Relaxed structures: Ti3Sb

In Ti3Sb, one Sb atom in 8 was replaced by In or Pb. All runs used one cell of 32 atoms, in which the atoms and the lattice relaxed.

In substituting for Sb in Ti3Sb (Pm-3n), 1 in 8, relaxed in PBEsol (VASP):
{"group": "Im-3", "cell": {"a": 10.311}, "sites": [["In", "2a", 0, 0, 0], ["Sb", "6b", 0, 0, 0.5], ["Sb", "8c", 0.25, 0.25, 0.25], ["Ti", "24g", 0, 0.1232, 0.2535], ["Ti", "24g", 0, 0.3735, 0.2486]]}

Pb substituting for Sb in Ti3Sb (Pm-3n), 1 in 8, relaxed in PBEsol (VASP):
{"group": "Im-3", "cell": {"a": 10.322}, "sites": [["Pb", "2a", 0, 0, 0], ["Sb", "6b", 0, 0, 0.5], ["Sb", "8c", 0.25, 0.25, 0.25], ["Ti", "24g", 0, 0.1246, 0.2551], ["Ti", "24g", 0, 0.3743, 0.2489]]}
